Crystal record: CsRbHgTe (P4222)

CsRbHgTe was derived from CsRbHgTe (F-43m) by rearranging the Rb and Cs atoms into a pattern of space group P4222.

Structure relaxed by HSE06 in the program VASP. Also run on that structure: G0W0@r2SCAN (VASP). Relaxed separately: r2SCAN (VASP) and the machine-learned potential PET-OMAD-S.

Computing times, on virtual CPUs of a shared Intel Xeon server
Method | k-points | One run
HSE06 (VASP) | 2×2×2 | 6.6 min on 16 CPUs
r2SCAN (VASP) | 3×3×3 | 7.4 min on 4 CPUs
TM (VASP) | 3×3×3 | 8.7 min on 12 CPUs
DD-r2SCANH (VASP) | 2×2×2 | 3.6 min on 16 CPUs
G0W0@r2SCAN (VASP) | 2×2×2 | 26 min on 16 CPUs
PET-OMAD-S | n/a | under 1 s on 1 CPU
One run is the wall time to compute the 16-atom cell from scratch, at fixed geometry with those k-points, plus any analysis of its bands, orbitals and charges, which differs between methods. One run of DD-r2SCANH (VASP) leaves out the run for its permittivity. Semilocal runs correct the energies, forces and stresses of HSE06 (VASP) for a coarse k-mesh, and a single run's time leaves them out.

The G0W0@r2SCAN gap is rough, as its basis and k-mesh aren't fully converged. Spin-orbit coupling is left out of the properties listed below, though the crystal holds Hg and Te. The HSE06 k-mesh is coarse, which can put its gap about 0.05 eV off.

data_CsRbHgTe
_symmetry_space_group_name_H-M 'P4222'
_symmetry_Int_Tables_number 93
_cell_length_a 8.887
_cell_length_b 8.887
_cell_length_c 8.923
_cell_angle_alpha 90
_cell_angle_beta 90
_cell_angle_gamma 90
loop_
_atom_site_label
_atom_site_fract_x
_atom_site_fract_y
_atom_site_fract_z
Rb1 0 0.5 0
Rb2 0.5 0.5 0
Cs1 0 0 0
Cs2 0.5 0 0
Te1 0.2598 0.2598 0.25
Hg1 0.262 0.738 0.25

At 0 K, PET-OMAD-S finds a vibration that is very soft or unstable. In HSE06 another ordering, of space group P4/nmm, lies 5 meV/atom lower.

Method | Band gap (eV) | Formation energy (eV/atom) | Volume per atom (Å³) | Harmonic-mean hole mass (m_e)
HSE06 | 2.52 | −0.836 | 44.04 | n/a
G0W0@r2SCAN | 2.91 | n/a | n/a | n/a
r2SCAN | 2.21 | −0.920 | 42.89 | 0.87
PET-OMAD-S | n/a | −0.726 | 40.27 | n/a

In HSE06 the valence edge is mainly Te p.